Relaxed structures: In2GeTe4

In In2GeTe4, every Te atom was replaced by S or Se. Each began in the structure of In2GeTe4, and the atoms and the lattice relaxed within its symmetry.

In2GeS4 (I-4m2), unstable to distortion according to a learned potential, relaxed in PBEsol (VASP):
{"group": "I-4m2", "cell": {"a": 5.354, "c": 10.269}, "sites": [["Ge", "2a", 0, 0, 0], ["In", "2b", 0, 0, 0.5], ["In", "2d", 0, 0.5, 0.75], ["S", "4e", 0, 0, 0.2496], ["S", "4f", 0, 0.5, 0.5027]]}
